Crystal record: Nb4CN2 (I4/mmm)

Nb4CN2 was built from Hf4CN2 (I4/mmm; itself made from Hf4N3 by substitution) by replacing Hf by Nb.

GPAW relaxed the cell in PBEsol, with GPAW's PBE PAW data sets, plane waves to 850 eV, Gaussian smearing of 0.1 eV. A copy was also relaxed with the machine-learned potential SevenNet-0.

Computing times, on virtual CPUs of a shared server
Method | k-points | One run
PBEsol (GPAW) | 12×12×12 | 3.3 min on 8 CPUs
r2SCAN+rVV10 (VASP) | 12×12×12 | not given
SevenNet-0 | n/a | under 1 s on 1 CPU
One run is the wall time to compute the 7-atom cell from scratch, at fixed geometry with those k-points, plus any analysis of its bands, orbitals and charges, which differs between methods.

The density of states is a broadened average over interpolated bands, and can be 20% or more from the value at the Fermi level itself. The formation energy's elemental references include diamond-cubic C.

Property | PBEsol | SevenNet-0
Formation energy (eV/atom) | −1.019 | −0.792
Volume per atom (Å³) | 11.85 | 12.46
Bulk modulus (GPa) | n/a | 231
Density of states at E_F (states/eV per atom) | 0.47 | n/a

It has no band gap in PBEsol, and the states at the Fermi level are mainly Nb d.

At 0 K, SevenNet-0 finds no imaginary vibration in a supercell of 56 atoms.

The crystal is tetragonal (I4/mmm). Its primitive cell in POSCAR format:
Nb4CN2
1.0
-2.1906 2.1906 4.3222
2.1906 -2.1906 4.3222
2.1906 2.1906 -4.3222
C N Nb
1 2 4
Direct
0.5 0.5 0
0.75 0.25 0.5
0.25 0.75 0.5
0.2574 0.2574 0
0.5 0 0.5
0 0.5 0.5
0.7426 0.7426 0